Trigonal Ti3MoCu3 from first principles

The starting structure is that of Ti (Fm-3m), with 1/7 of the Ti replaced by Mo and 3/7 of the Ti replaced by Cu in one ordered arrangement.

How was it computed?
VASP relaxed the cell in r2SCAN, with PBE PAW potentials (Ti_sv, Cu, Mo_sv), a 500 eV cutoff, Gaussian smearing of 0.1 eV. That geometry also served for BEEF-vdW (VASP). A copy was also relaxed with PBEsol (VASP) and the machine-learned potential SevenNet-0.

Computing times, on virtual CPUs of a shared Intel Xeon server
Method | k-points | One run
r2SCAN (VASP) | 16×16×16 | 10 min on 16 CPUs
PBEsol (VASP) | 16×16×16 | 3.6 min on 16 CPUs
BEEF-vdW (VASP) | 16×16×16 | 7.4 min on 6 CPUs
SevenNet-0 | n/a | under 1 s on 1 CPU
One run is the wall time to compute the 7-atom cell from scratch, at fixed geometry with those k-points, plus any analysis of its bands, orbitals and charges, which differs between methods.

A machine-learned potential finds that this structure, once disturbed, distorts and gains at least 113 meV per atom. BEEF-vdW is a GGA with nonlocal correlation for dispersion forces, fitted with surface chemistry in mind. The density of states is a broadened average over interpolated bands, and can be 20% or more from the value at the Fermi level itself.

What does the calculation predict?
Method | Formation energy (eV/atom) | Volume per atom (Å³) | Bulk modulus (GPa) | Density of states at E_F (states/eV per atom)
r2SCAN | 0.153 | 14.70 | n/a | 0.84
PBEsol | 0.131 | 14.26 | n/a | 0.98
SevenNet-0 | −0.044 | 14.68 | 130 | n/a
BEEF-vdW | n/a | n/a | n/a | 0.95

It has no band gap in r2SCAN.

What is known of its stability?
At 0 K, SevenNet-0 finds no imaginary vibration at the zone centre. In r2SCAN it is unstable against its elements.

Where are the atoms?
data_Ti3MoCu3
_symmetry_space_group_name_H-M 'R3m'
_symmetry_Int_Tables_number 160
_cell_length_a 2.781
_cell_length_b 2.781
_cell_length_c 46.115
_cell_angle_alpha 90
_cell_angle_beta 90
_cell_angle_gamma 120
loop_
_atom_site_label
_atom_site_fract_x
_atom_site_fract_y
_atom_site_fract_z
Ti1 0 0 0.293
Ti2 0 0 0.8534
Ti3 0 0 0.1367
Cu1 0 0 0.0062
Cu2 0 0 0.4232
Cu3 0 0 0.7146
Mo1 0 0 0.5731